Relaxed structures: Al2SbAs

One point defect at a time was put into Al2SbAs: Sb vacancy; Al vacancy; Li interstitial. The perfect cell has 32 atoms. Its lattice was held, and the atoms relaxed.

A neutral Al vacancy in Al2SbAs (P-4m2), 32-atom cell, relaxed in PBE:
{"group": "Fmm2", "cell": {"a": 16.905, "b": 16.905, "c": 11.959}, "sites": [["Al", "4a", 0, 0, 0.4951], ["Al", "8b", 0.25, 0.25, 0.4897], ["Al", "8c", 0, 0.2379, 0.9876], ["Al", "8d", 0.2457, 0, 0.9861], ["Al", "16e", 0.1227, 0.1219, 0.2607], ["Al", "16e", 0.1264, 0.1209, 0.7609], ["As", "8d", 0.1201, 0, 0.8804], ["As", "8d", 0.1254, 0, 0.3809], ["As", "16e", 0.1246, 0.2486, 0.8723], ["Sb", "8c", 0, 0.097, 0.1198], ["Sb", "8c", 0, 0.1323, 0.6258], ["Sb", "16e", 0.248, 0.1242, 0.1245]]}

A neutral Li interstitial in Al2SbAs (P-4m2), 32-atom cell, spin-polarized, relaxed in PBE:
{"group": "I-42m", "cell": {"a": 11.954, "c": 11.959}, "sites": [["Al", "8i", 0.1236, 0.1236, 0.3645], ["Al", "8i", 0.1308, 0.1308, 0.86], ["Al", "16j", 0.1244, 0.3753, 0.6346], ["As", "4d", 0, 0.5, 0.25], ["As", "4e", 0, 0, 0.2463], ["As", "8i", 0.2466, 0.2466, 0.2472], ["Li", "2a", 0, 0, 0], ["Sb", "8f", 0, 0.2494, 0], ["Sb", "8g", 0, 0.2495, 0.5]]}
